CuZnGe2O6 (R3)

CuZnGe2O6 was derived from CuZnSn2O6 (R3; itself made from ZnGeO3 by substitution) by replacing Sn by Ge.

We optimised the atoms and lattice with plane-wave PBE in VASP, keeping the symmetry. For comparison we relaxed it with the machine-learned potential MACE-MPA-0.

Computing times, on virtual CPUs of a shared server
Method | k-points | One run
PBE (VASP) | 7×7×7 | 3.1 min on 4 CPUs
MACE-MPA-0 | n/a | under 1 s on 1 CPU
One run is the wall time to compute the 10-atom cell from scratch, at fixed geometry with those k-points, plus any analysis of its bands, orbitals and charges, which differs between methods.

The density of states is a broadened average over interpolated bands, and can be 20% or more from the value at the Fermi level itself. In a related crystal, the spin moment per atom and density of states at E_F still moved on a denser k-mesh. PBE often misses the gap of magnetic compounds like this one. The spins were started parallel, and another order may lie lower.

The crystal is trigonal (R3). Its primitive cell in extended XYZ format, in Å:
10
Lattice="2.5445 1.4691 4.4427 -2.5445 1.4691 4.4427 0 -2.9381 4.4427" pbc="T T T"
O -0.902 1.244 5.385
O 1.529 0.159 5.385
O -0.627 -1.403 5.385
O -1.633 -0.235 7.603
O 0.613 1.532 7.603
O 1.02 -1.297 7.603
Cu 0 0 10.521
Zn 0 0 3.723
Ge 0 0 6.654
Ge 0 0 0.047

Property | PBE | MACE-MPA-0
Formation energy (eV/atom) | −1.251 | −1.411
Spin moment per atom (μB) | 0.10 | n/a
Volume per atom (Å³) | 9.96 | 9.96
Bulk modulus (GPa) | n/a | 183
Density of states at E_F (states/eV per atom) | 0.46 | n/a

It has no band gap in PBE, and the states at the Fermi level are mainly Cu d and O p.

At 0 K, MACE-MPA-0 finds no imaginary vibration in a supercell of 80 atoms.